Relaxed structures: Fe5Pt4Ni

A uniaxial stress strained Fe5Pt4Ni along [001]. Positive strain is tensile. Indices refer to the conventional cell of the ordered crystal (P4/mmm). The atoms and the rest of the lattice relaxed, so that the only stress is the imposed one.

Fe5Pt4Ni (P4/mmm), spin-polarized, relaxed in HSE06:
{"group": "P4/mmm", "cell": {"a": 2.753, "c": 18.173}, "sites": [["Fe", "1a", 0, 0, 0], ["Fe", "2g", 0, 0, 0.2063], ["Fe", "2g", 0, 0, 0.4103], ["Ni", "1d", 0.5, 0.5, 0.5], ["Pt", "2h", 0.5, 0.5, 0.1026], ["Pt", "2h", 0.5, 0.5, 0.3116]]}

Fe5Pt4Ni (P4/mmm), -1.5% uniaxial strain along [001], spin-polarized, relaxed in PBEsol:
{"group": "P4/mmm", "cell": {"a": 2.671, "c": 18.027}, "sites": [["Fe", "1a", 0, 0, 0], ["Fe", "2g", 0, 0, 0.2056], ["Fe", "2g", 0, 0, 0.4111], ["Ni", "1d", 0.5, 0.5, 0.5], ["Pt", "2h", 0.5, 0.5, 0.103], ["Pt", "2h", 0.5, 0.5, 0.3086]]}

Fe5Pt4Ni (P4/mmm), -1.5% uniaxial strain along [001], spin-polarized, relaxed in r2SCAN:
{"group": "P4/mmm", "cell": {"a": 2.716, "c": 18.11}, "sites": [["Fe", "1a", 0, 0, 0], ["Fe", "2g", 0, 0, 0.2057], ["Fe", "2g", 0, 0, 0.4109], ["Ni", "1d", 0.5, 0.5, 0.5], ["Pt", "2h", 0.5, 0.5, 0.1029], ["Pt", "2h", 0.5, 0.5, 0.309]]}

Fe5Pt4Ni (P4/mmm), -1.5% uniaxial strain along [001], spin-polarized, relaxed in HSE06:
{"group": "P4/mmm", "cell": {"a": 2.768, "c": 17.899}, "sites": [["Fe", "1a", 0, 0, 0], ["Fe", "2g", 0, 0, 0.2066], ["Fe", "2g", 0, 0, 0.4106], ["Ni", "1d", 0.5, 0.5, 0.5], ["Pt", "2h", 0.5, 0.5, 0.1033], ["Pt", "2h", 0.5, 0.5, 0.3119]]}

Fe5Pt4Ni (P4/mmm), -0.75% uniaxial strain along [001], spin-polarized, relaxed in PBEsol:
{"group": "P4/mmm", "cell": {"a": 2.665, "c": 18.164}, "sites": [["Fe", "1a", 0, 0, 0], ["Fe", "2g", 0, 0, 0.2055], ["Fe", "2g", 0, 0, 0.4109], ["Ni", "1d", 0.5, 0.5, 0.5], ["Pt", "2h", 0.5, 0.5, 0.1029], ["Pt", "2h", 0.5, 0.5, 0.3084]]}

Fe5Pt4Ni (P4/mmm), -0.75% uniaxial strain along [001], spin-polarized, relaxed in r2SCAN:
{"group": "P4/mmm", "cell": {"a": 2.708, "c": 18.248}, "sites": [["Fe", "1a", 0, 0, 0], ["Fe", "2g", 0, 0, 0.2056], ["Fe", "2g", 0, 0, 0.4107], ["Ni", "1d", 0.5, 0.5, 0.5], ["Pt", "2h", 0.5, 0.5, 0.1029], ["Pt", "2h", 0.5, 0.5, 0.3088]]}

Fe5Pt4Ni (P4/mmm), -0.75% uniaxial strain along [001], spin-polarized, relaxed in HSE06:
{"group": "P4/mmm", "cell": {"a": 2.76, "c": 18.035}, "sites": [["Fe", "1a", 0, 0, 0], ["Fe", "2g", 0, 0, 0.2065], ["Fe", "2g", 0, 0, 0.4105], ["Ni", "1d", 0.5, 0.5, 0.5], ["Pt", "2h", 0.5, 0.5, 0.1032], ["Pt", "2h", 0.5, 0.5, 0.3117]]}

Fe5Pt4Ni (P4/mmm), +0.75% uniaxial strain along [001], spin-polarized, relaxed in PBEsol:
{"group": "P4/mmm", "cell": {"a": 2.653, "c": 18.439}, "sites": [["Fe", "1a", 0, 0, 0], ["Fe", "2g", 0, 0, 0.2053], ["Fe", "2g", 0, 0, 0.4106], ["Ni", "1d", 0.5, 0.5, 0.5], ["Pt", "2h", 0.5, 0.5, 0.1028], ["Pt", "2h", 0.5, 0.5, 0.3081]]}

Fe5Pt4Ni (P4/mmm), +0.75% uniaxial strain along [001], spin-polarized, relaxed in r2SCAN:
{"group": "P4/mmm", "cell": {"a": 2.694, "c": 18.524}, "sites": [["Fe", "1a", 0, 0, 0], ["Fe", "2g", 0, 0, 0.2053], ["Fe", "2g", 0, 0, 0.4104], ["Ni", "1d", 0.5, 0.5, 0.5], ["Pt", "2h", 0.5, 0.5, 0.1028], ["Pt", "2h", 0.5, 0.5, 0.3084]]}

Fe5Pt4Ni (P4/mmm), +0.75% uniaxial strain along [001], spin-polarized, relaxed in HSE06:
{"group": "P4/mmm", "cell": {"a": 2.746, "c": 18.308}, "sites": [["Fe", "1a", 0, 0, 0], ["Fe", "2g", 0, 0, 0.2063], ["Fe", "2g", 0, 0, 0.4101], ["Ni", "1d", 0.5, 0.5, 0.5], ["Pt", "2h", 0.5, 0.5, 0.1029], ["Pt", "2h", 0.5, 0.5, 0.3114]]}

Fe5Pt4Ni (P4/mmm), +1.5% uniaxial strain along [001], spin-polarized, relaxed in PBEsol:
{"group": "P4/mmm", "cell": {"a": 2.647, "c": 18.576}, "sites": [["Fe", "1a", 0, 0, 0], ["Fe", "2g", 0, 0, 0.2053], ["Fe", "2g", 0, 0, 0.4104], ["Ni", "1d", 0.5, 0.5, 0.5], ["Pt", "2h", 0.5, 0.5, 0.1028], ["Pt", "2h", 0.5, 0.5, 0.308]]}

Fe5Pt4Ni (P4/mmm), +1.5% uniaxial strain along [001], spin-polarized, relaxed in r2SCAN:
{"group": "P4/mmm", "cell": {"a": 2.688, "c": 18.662}, "sites": [["Fe", "1a", 0, 0, 0], ["Fe", "2g", 0, 0, 0.2052], ["Fe", "2g", 0, 0, 0.4102], ["Ni", "1d", 0.5, 0.5, 0.5], ["Pt", "2h", 0.5, 0.5, 0.1027], ["Pt", "2h", 0.5, 0.5, 0.3082]]}

Fe5Pt4Ni (P4/mmm), +1.5% uniaxial strain along [001], other dimensions held, spin-polarized, relaxed in PBEsol:
{"group": "P4/mmm", "cell": {"a": 2.659, "c": 18.576}, "sites": [["Fe", "1a", 0, 0, 0], ["Fe", "2g", 0, 0, 0.2052], ["Fe", "2g", 0, 0, 0.4103], ["Ni", "1d", 0.5, 0.5, 0.5], ["Pt", "2h", 0.5, 0.5, 0.1027], ["Pt", "2h", 0.5, 0.5, 0.308]]}

Fe5Pt4Ni (P4/mmm), +1.5% uniaxial strain along [001], other dimensions held, spin-polarized, relaxed in r2SCAN:
{"group": "P4/mmm", "cell": {"a": 2.701, "c": 18.662}, "sites": [["Fe", "1a", 0, 0, 0], ["Fe", "2g", 0, 0, 0.2052], ["Fe", "2g", 0, 0, 0.4102], ["Ni", "1d", 0.5, 0.5, 0.5], ["Pt", "2h", 0.5, 0.5, 0.1027], ["Pt", "2h", 0.5, 0.5, 0.3082]]}

Fe5Pt4Ni (P4/mmm), +1.5% uniaxial strain along [001], other dimensions held, spin-polarized, relaxed in HSE06:
{"group": "P4/mmm", "cell": {"a": 2.753, "c": 18.444}, "sites": [["Fe", "1a", 0, 0, 0], ["Fe", "2g", 0, 0, 0.2063], ["Fe", "2g", 0, 0, 0.41], ["Ni", "1d", 0.5, 0.5, 0.5], ["Pt", "2h", 0.5, 0.5, 0.103], ["Pt", "2h", 0.5, 0.5, 0.3115]]}
